Relaxed structures: TiNbVN3

Biaxial strain was applied to TiNbVN3 in the (11-20) plane. Positive strain is tensile. The atoms and the rest of the lattice relaxed, so that the only stress is the imposed one.

TiNbVN3 (P3m1), relaxed in PBE (Quantum ESPRESSO):
{"group": "P3m1", "cell": {"a": 2.875, "c": 8.223}, "sites": [["N", "1c", "2/3", "1/3", 0.0053], ["N", "1c", "2/3", "1/3", 0.3406], ["N", "1c", "2/3", "1/3", 0.6542], ["Nb", "1a", 0, 0, 0.8317], ["Ti", "1a", 0, 0, 0.1727], ["V", "1a", 0, 0, 0.4955]]}

TiNbVN3 (P3m1), -1.6% biaxial strain in the (11-20) plane, relaxed in PBE (Quantum ESPRESSO):
{"group": "Cm", "cell": {"a": 4.901, "b": 2.902, "c": 8.092, "beta": 90.0}, "sites": [["N", "2a", 0.1658, 0.5, 0.0057], ["N", "2a", 0.1659, 0.5, 0.3403], ["N", "2a", 0.166, 0.5, 0.6541], ["Nb", "2a", 0.0011, 0, 0.8318], ["Ti", "2a", 0.0013, 0, 0.1728], ["V", "2a", 0.4999, 0.5, 0.4954]]}

TiNbVN3 (P3m1), -0.8% biaxial strain in the (11-20) plane, relaxed in PBE (Quantum ESPRESSO):
{"group": "Cm", "cell": {"a": 4.94, "b": 2.888, "c": 8.157, "beta": 90.0}, "sites": [["N", "2a", 0.1663, 0.5, 0.0055], ["N", "2a", 0.1663, 0.5, 0.3404], ["N", "2a", 0.1664, 0.5, 0.6541], ["Nb", "2a", 0.0005, 0, 0.8317], ["Ti", "2a", 0.0006, 0, 0.1728], ["V", "2a", 0.4999, 0.5, 0.4954]]}

TiNbVN3 (P3m1), +0.8% biaxial strain in the (11-20) plane, relaxed in PBE (Quantum ESPRESSO):
{"group": "Cm", "cell": {"a": 5.02, "b": 2.863, "c": 8.289, "beta": 90.0}, "sites": [["N", "2a", 0.333, 0, 0.9949], ["N", "2a", 0.333, 0, 0.6592], ["N", "2a", 0.3332, 0, 0.3458], ["Nb", "2a", 0.0004, 0, 0.1683], ["Ti", "2a", 0.0006, 0, 0.8273], ["V", "2a", 0.4998, 0.5, 0.5045]]}

TiNbVN3 (P3m1), +1.6% biaxial strain in the (11-20) plane, relaxed in PBE (Quantum ESPRESSO):
{"group": "Cm", "cell": {"a": 5.06, "b": 2.852, "c": 8.355, "beta": 90.0}, "sites": [["N", "2a", 0.3328, 0, 0.659], ["N", "2a", 0.3328, 0, 0.9951], ["N", "2a", 0.3331, 0, 0.3457], ["Nb", "2a", 0.0007, 0, 0.1683], ["Ti", "2a", 0.0011, 0, 0.8274], ["V", "2a", 0.4994, 0.5, 0.5044]]}

TiNbVN3 (P3m1), +1.6% biaxial strain in the (11-20) plane, other dimensions held, relaxed in PBE (Quantum ESPRESSO):
{"group": "Cm", "cell": {"a": 5.06, "b": 2.875, "c": 8.355, "beta": 90.0}, "sites": [["N", "2a", 0.333, 0, 0.6591], ["N", "2a", 0.333, 0, 0.9954], ["N", "2a", 0.3332, 0, 0.3455], ["Nb", "2a", 0.0005, 0, 0.1683], ["Ti", "2a", 0.0007, 0, 0.8274], ["V", "2a", 0.4996, 0.5, 0.5044]]}
